V4O2HF7 (P1)

V4O2HF7 was derived from V2OF4 (C2/c) by replacing 12.5% of the F by H in an ordered pattern.

r2SCAN: meta-GGA DFT (our DFT code), gave the structure
HSE06: hybrid DFT (VASP), at the r2SCAN geometry

Computing times, on virtual CPUs of a shared AMD EPYC server
Method | k-points | One run
r2SCAN (our DFT code) | 5×5×5 | 4 min on 2 CPUs
HSE06 (VASP) | 3×3×3 | not given
HISS (our DFT code) | 5×5×5 | 2.1 min on 12 CPUs
One run is the wall time to compute the 14-atom cell from scratch, at fixed geometry with those k-points, plus any analysis of its bands, orbitals and charges, which differs between methods. Semilocal runs correct the energies, forces and stresses of HISS (our DFT code) for a coarse k-mesh, and a single run's time leaves them out.

Bulk V4O2HF7 was computed with parallel spins. At its relaxed geometry under PBEsol, the lower of two antiparallel starts ends about 260 meV per magnetic atom higher, and no other order was tried.

The crystal is triclinic (P1). Its primitive cell in extended XYZ format, in Å:
14
Lattice="6.3163 -2.4038 0.0129 6.3145 2.3999 0.0616 -1.3285 0.054 5.2963" pbc="T T T"
O 5.347 -1.644 3.92
O 5.977 1.656 1.401
H 7.148 -0.309 2.512
F 4.13 0.482 2.961
F 4.816 -0.455 0.28
F 6.503 0.46 5.12
F 2.369 0.403 0.709
F 8.933 -0.371 4.629
F 9.571 0.413 2.018
F 1.718 -0.349 3.34
V 7.014 -1.142 4.121
V 4.289 1.219 1.177
V 3.664 -1.195 3.806
V 7.637 1.182 1.601

At 0 K, PBEsol in our DFT code finds no imaginary vibration at the zone centre.

Band gap (eV): r2SCAN gives 0.96, HSE06 gives 2.70
Formation energy (eV/atom): r2SCAN gives −2.774
Spin moment per atom (μB): r2SCAN gives 0.57, HSE06 gives 0.57
Volume per atom (Å³): r2SCAN gives 11.49

In r2SCAN the valence edge is mainly V d; the conduction edge is mainly V d. The hybrid HISS in our DFT code disagrees on the band gap, giving 4.02 eV. The machine-learned potential PET-OMat-S disagrees on the volume per atom, giving 12.38 Å³. PBEsol+DMFT in the program w2dynamics has no result, as it moved more charge than its fixed density allows.